Crystal record: CaZrAg2Pb2 (P-62m)

The starting structure is that of ErAgSn (P-62m), with Sn replaced by Pb and Er replaced by equal parts of Ca and Zr in one ordered arrangement.

How was it computed?
The geometry is from PBE (420 eV cutoff) under symmetry constraints. Values from the machine-learned potential PET-MAD-S 1.6 and r2SCAN follow a separate relaxation.

Computing times, on virtual CPUs of a shared Intel Xeon (Granite Rapids) server
Method | k-points | One run
PBE | 3×3×2 | 47 s on 1 CPU
r2SCAN | 3×3×2 | 1.7 min on 2 CPUs
PET-MAD-S 1.6 | n/a | under 1 s on 1 CPU
One run is the wall time to compute the 18-atom cell from scratch, at fixed geometry with those k-points, plus any analysis of its bands, orbitals and charges, which differs between methods.

A machine-learned potential finds that this structure, once disturbed, distorts and gains at least 17 meV per atom.

Where are the atoms?
The crystal is hexagonal (P-62m). Its primitive cell in extended XYZ format, in Å:
18
Lattice="7.352 0 0 -3.676 6.367 0 0 0 9.359" pbc="T T T"
Ca -2.072 3.589 4.679
Ca 1.604 2.778 4.679
Ca 4.144 0 4.679
Zr -1.965 3.404 0
Zr 1.711 2.963 0
Zr 3.931 0 0
Ag -0.878 1.521 2.299
Ag 2.798 4.846 2.299
Ag 1.756 0 2.299
Ag -0.878 1.521 7.06
Ag 2.798 4.846 7.06
Ag 1.756 0 7.06
Pb 0 0 0
Pb 3.676 2.122 2.209
Pb 0 4.245 2.209
Pb 0 0 4.679
Pb 3.676 2.122 7.15
Pb 0 4.245 7.15

What does the calculation predict?
Method | Formation energy (eV/atom) | Volume per atom (Å³) | Bulk modulus (GPa) | Highest TO phonon at Γ (cm⁻¹)
PBE | −0.190 | 24.34 | 62 | 203
PET-MAD-S 1.6 | −0.268 | 23.68 | 68 | 220
r2SCAN | −0.266 | 23.80 | n/a | n/a

It has no band gap in PBE.

What is known of its stability?
At 0 K, PBE finds no imaginary vibration at the zone centre, though PET-MAD-S 1.6 finds it unstable, with imaginary vibration in a supercell of 72 atoms (down to 33i cm⁻¹).